Monoclinic Ta3Se4 from first principles

This crystal was derived from Ta3Te4 (C2/m; itself made from V3Te4 by substitution) by replacing Te by Se.

The geometry is from PBE (420 eV cutoff) under symmetry constraints. Values from the machine-learned potential PET-OMat-S follow a separate relaxation.

Computing times, on virtual CPUs of a shared Intel Xeon (Granite Rapids) server
Method | k-points | One run
PBE | 11×7×11 | 5.8 min on 1 CPU
r2SCAN+SOC | 11×7×11 | 8.1 min on 6 CPUs
PET-OMat-S | n/a | under 1 s on 1 CPU
One run is the wall time to compute the 7-atom cell from scratch, at fixed geometry with those k-points, plus any analysis of its bands, orbitals and charges, which differs between methods.

A machine-learned potential finds that this structure, once disturbed, distorts and gains at least 25 meV per atom. The density of states is a broadened average over interpolated bands, and can be 20% or more from the value at the Fermi level itself.

data_Ta3Se4
_symmetry_space_group_name_H-M 'C2/m'
_symmetry_Int_Tables_number 12
_cell_length_a 14.202
_cell_length_b 3.368
_cell_length_c 6.392
_cell_angle_alpha 90
_cell_angle_beta 114.09
_cell_angle_gamma 90
loop_
_atom_site_label
_atom_site_fract_x
_atom_site_fract_y
_atom_site_fract_z
Se1 0.3616 0 0.0304
Se2 0.101 0 0.4434
Ta1 0.2556 0 0.3257
Ta2 0 0 0

Method | Formation energy (eV/atom) | Volume per atom (Å³) | Bulk modulus (GPa) | Density of states at E_F (states/eV per atom)
PBE | −0.641 | 19.94 | n/a | 0.49
PET-OMat-S | −0.647 | 19.99 | 100 | n/a

It has no band gap in PBE, and the states at the Fermi level are mainly Ta d.

At 0 K, PET-OMat-S finds it unstable, with imaginary vibration in a supercell of 56 atoms (down to 100i cm⁻¹).